Relaxed structures: SnGe

Films of SnGe with (10-10) faces were cut to different thicknesses. Hydrogen caps every broken bond. The in-plane lattice was held at the bulk's, and all atoms relaxed.

SnGe (P-3m1), relaxed in PBE (GPAW):
{"group": "P-3m1", "cell": {"a": 4.363, "c": 7.292}, "sites": [["Ge", "2d", "1/3", "2/3", 0.9503], ["Sn", "2d", "1/3", "2/3", 0.5812]]}

The (10-10) surface of SnGe (P-3m1), 3.8 Å film, hydrogen-capped, relaxed in PBE (GPAW):
8
Lattice="4.3631 0 0 0 7.2921 0 0 0 17.4271" pbc="T T F"
H 2.182 3.548 6.413
H 2.182 7.183 6.73
Sn 2.182 3.072 8.079
Ge 2.182 0.415 8.208
Ge 0 6.877 9.219
Sn 0 4.22 9.348
H 0 0.109 10.697
H 0 3.744 11.014

The (10-10) surface of SnGe (P-3m1), 7.6 Å film, hydrogen-capped, relaxed in PBE (GPAW):
12
Lattice="4.3631 0 0 0 7.2921 0 0 0 21.2056" pbc="T T F"
H 2.182 3.439 6.268
H 2.182 7.079 6.898
Sn 2.182 3.087 7.969
Ge 2.182 0.433 8.335
Sn 0 4.227 9.308
Ge 0 6.926 9.414
Ge 0 0.367 11.792
Sn 0 3.066 11.898
Ge 2.182 6.859 12.87
Sn 2.182 4.205 13.237
H 2.182 0.213 14.308
H 2.182 3.853 14.937

The (10-10) surface of SnGe (P-3m1), 11.3 Å film, hydrogen-capped, relaxed in PBE (GPAW):
16
Lattice="4.3631 0 0 0 7.2921 0 0 0 24.9841" pbc="T T F"
H 2.182 3.333 6.181
H 2.182 7.026 7.034
Sn 2.182 3.083 7.901
Ge 2.182 0.452 8.44
Sn 0 4.254 9.21
Ge 0 6.94 9.523
Sn 0 3.091 11.789
Ge 0 0.384 11.923
Ge 2.182 6.908 13.061
Sn 2.182 4.201 13.196
Ge 2.182 0.352 15.461
Sn 2.182 3.038 15.774
Ge 0 6.84 16.544
Sn 0 4.209 17.083
H 0 0.266 17.95
H 0 3.96 18.803
